Hg2SiGePAs3 (P1)

Hg2SiGePAs3 was derived from Zn2Si2PAs3 (C2) by replacing 50% of the Si by Ge in an ordered pattern, then replacing Zn by Hg.

How was it computed?
The geometry is from r2SCAN (our DFT code, 500 eV cutoff). Values from the hybrid HSE06 (VASP) and PBEsol (our DFT code) follow a separate relaxation.

Computing times, on virtual CPUs of a shared AMD EPYC server
Method | k-points | One run
r2SCAN (our DFT code) | 5×5×5 | 2.4 min on 1 CPU
PBEsol (our DFT code) | 5×5×5 | 95 s on 1 CPU
r2SCAN+D3(BJ)-ATM (our DFT code) | 5×5×5 | 67 s on 1 CPU
MS0 (VASP) | 5×5×5 | not given
PBE0 (VASP) | 3×3×3 | not given
HSE06 (VASP) | 3×3×3 | not given
One run is the wall time to compute the 8-atom cell from scratch, at fixed geometry with those k-points, plus any analysis of its bands, orbitals and charges, which differs between methods. Semilocal runs correct the energies, forces and stresses of HSE06 (VASP) for a coarse k-mesh, and a single run's time leaves them out.

Spin-orbit coupling is left out of the properties listed below, though the crystal holds Hg. The formation energy's elemental references include orthorhombic P. The HSE06 k-mesh is coarse, which can put its gap about 0.1 eV off.

Where are the atoms?
Triclinic, P1 (No. 1), with a = 5.862 Å, b = 5.891 Å, c = 6.903 Å, α = 64.8°, β = 65.4°, γ = 90.0°
Ge (0.623, 0.388, 0.249)
Si (0.376, 0.636, 0.756)
P (0.497, 0.720, 0.996)
Hg (0.145, 0.882, 0.238), (0.856, 0.120, 0.756)
As (0.008, 0.295, 0.994), (0.717, 0.519, 0.504), (0.278, 0.002, 0.509)

What does the calculation predict?
Property | r2SCAN | HSE06 | PBEsol
Band gap (eV) | 0.04 | 0.44 | n/a
Formation energy (eV/atom) | −0.034 | −0.056 | −0.001
Volume per atom (Å³) | 23.94 | 23.84 | 23.67
Bulk modulus (GPa) | n/a | n/a | 67
Shear modulus (GPa) | n/a | n/a | 32
Debye temperature from elasticity (K) | n/a | n/a | 254

The r2SCAN gap is so narrow that the bands may be crossed or inverted. PBE0 typically makes a semiconductor's gap 0.5 eV too wide. The hybrid PBE0 in the program VASP disagrees on the band gap, giving 0.95 eV.

What is known of its stability?
At 0 K, r2SCAN finds no imaginary vibration at the zone centre.